Dy9Cr4B (P63/mmc)

The starting structure is that of Zr9Mo4B (P63/mmc), with Zr replaced by Dy, and Mo replaced by Cr.

VASP relaxed the atoms and the lattice in PBE, with PBE PAW potentials (B, Cr_pv, Dy_3), a 520 eV cutoff, Gaussian smearing of 0.1 eV and 4×4×3 k-points along the computed cell's own vectors. The spins are collinear and spin–orbit coupling is left out, so no moment has an orbital part. An atom's moment is the part within a sphere round it, so the atoms' moments needn't add up to the cell's. In a test, such moments on V to Ni lay typically 0.2 to 0.4 μB from measured ordered moments. In a test, a search of spin orders like the one below ended with antiparallel spins for three in four known antiferromagnets, and with parallel ones for seven in eight ferromagnets.

Computing times, on virtual CPUs of a shared server
Method | k-points | Work | Runs | Total CPU time
PBE (VASP) | 4×4×3 | 1 cell of 28 atoms, relaxed | 7 | 10 h
A total includes any relaxation, mostly from another method's geometry, and further runs for band edges, spin states, other properties or references, whose cells and meshes can differ.

The 4f electrons of Dy are frozen in the core, as in Dy³⁺, so no computed moment includes theirs. By Hund's rules the free ion has 10 μB, from spin and orbit together, and a crystal's field can lower that. The PBE formation energy is against the pure elements, each relaxed by the same method, and has no fitted corrections. In a test on known compounds, such values lay typically 0.05 eV per atom from measured enthalpies, and over 0.18 in one case of ten.

The crystal is hexagonal (P63/mmc). Its 28-atom cell in POSCAR format:
Dy9Cr4B
1.0
8.8894 0 0
-4.4447 7.6985 0
0 0 9.5902
B Cr Dy
2 8 18
Direct
0.6667 0.3333 0.75
0.3333 0.6667 0.25
0.082 0.1641 0.75
0.8359 0.918 0.75
0.082 0.918 0.75
0.918 0.8359 0.25
0.1641 0.082 0.25
0.918 0.082 0.25
0 0 0
0 0 0.5
0.796 0.592 0.9365
0.408 0.204 0.9365
0.796 0.204 0.9365
0.204 0.408 0.0635
0.592 0.796 0.0635
0.204 0.796 0.0635
0.204 0.408 0.4365
0.592 0.796 0.4365
0.204 0.796 0.4365
0.796 0.592 0.5635
0.408 0.204 0.5635
0.796 0.204 0.5635
0.4575 0.9149 0.75
0.0851 0.5425 0.75
0.4575 0.5425 0.75
0.5425 0.0851 0.25
0.9149 0.4575 0.25
0.5425 0.4575 0.25

Spin moments in μB, without the 4f electrons of Dy, in the same order of atoms:
PBE: 0.00 0.00 −0.35 −0.35 −0.35 −0.35 −0.35 −0.35 2.79 2.79 0.02 0.02 0.02 0.02 0.02 0.02 0.02 0.02 0.02 0.02 0.02 0.02 0.07 0.07 0.07 0.07 0.07 0.07

Property | Method and value
Net spin moment of the 28-atom cell, without the 4f electrons of Dy | PBE gives 4.59 μB
Formation energy | PBE gives 0.202 eV/atom
Volume | PBE gives 23.44 Å³ per atom

In PBE the state given has antiparallel spins that don't cancel, and no gap or one of under 0.1 eV. Its spins started with sizes of 3 μB on Cr. The crystal was first relaxed from a start with parallel spins, and two other patterns of signs were then tried at that geometry. The first state is the one given. The nearest other had antiparallel spins that cancel, and lay 12 meV per atom of Cr above it. An order that wasn't tried may lie lower. The relaxation kept the symmetry of the atoms and their starting spins. Any distortions of under 0.02 Å were then averaged out.

As the formation energy is positive, the crystal is unstable against its elements in this method.